Crystal record: TiNbC2 (R3m)

This crystal was modelled from TiMoC2 (R3m) by replacing Mo by Cr, then replacing Cr by Nb.

Method
We optimised the atoms and lattice with plane-wave r2SCAN in our DFT code, keeping the symmetry. We then ran RPA@r2SCAN (VASP) on the result. For comparison we relaxed it with the hybrid HSE06 (our DFT code) and PBEsol (our DFT code).

Computing times, on virtual CPUs of a shared AMD EPYC server
Method | k-points | One run
r2SCAN (our DFT code) | 15×15×15 | 56 s on 1 CPU
r2SCAN (VASP) | 15×15×15 | not given
PBEsol (our DFT code) | 15×15×15 | 46 s on 1 CPU
r2SCAN+rVV10 (VASP) | 15×15×15 | not given
HSE06 (our DFT code) | 12×12×12 | 39 s on 6 CPUs
RPA@r2SCAN (VASP) | n/a | not given
One run is the wall time to compute the 4-atom cell from scratch, at fixed geometry with those k-points, plus any analysis of its bands, orbitals and charges, which differs between methods. The RPA's time for a cell covers about twenty starts of its program, on the primitive cell and several k-meshes, which count as one run.

The formation energy's elemental references include diamond-cubic C. The RPA's numerical error is about 5 meV per atom in a crystal with a clear gap and 15 in one without, or at times three times that, so it doesn't resolve smaller differences. HSE06 tends to make a metal's bands too wide and its moments too large, so a GGA is often nearer to measurement. The density of states is a broadened average over interpolated bands, and can be 20% or more from the value at the Fermi level itself.

Properties
Property | Method and value
Formation energy (eV/atom) | r2SCAN gives −0.665, HSE06 gives −0.641, PBEsol gives −0.580, RPA@r2SCAN gives −0.581
Volume per atom (Å³) | r2SCAN gives 10.95, HSE06 gives 10.77, PBEsol gives 10.71
Bulk modulus (GPa) | HSE06 gives 284, PBEsol gives 276
Density of states at E_F (states/eV per atom) | r2SCAN gives 0.47, HSE06 gives 0.37, PBEsol gives 0.47
Shear modulus (GPa) | HSE06 gives 167, PBEsol gives 158
Debye temperature from elasticity (K) | HSE06 gives 768, PBEsol gives 746
Highest phonon at Γ (cm⁻¹) | r2SCAN gives 711, HSE06 gives 736, PBEsol gives 711

It has no band gap in r2SCAN, and the states at the Fermi level are mainly Nb d and C p. It has none in HSE06 either. The machine-learned potential SevenNet-0 disagrees on the shear modulus, giving 114 GPa.

Stability
At 0 K, r2SCAN finds no imaginary vibration at the zone centre.

Structure
Trigonal, R3m (No. 160, hexagonal axes), with a = 3.076 Å, c = 16.039 Å
C 3a (0, 0, 0.4206), 3a (0, 0, 0.5936)
Ti 3a (0, 0, 0.0001)
Nb 3a (0, 0, 0.1747)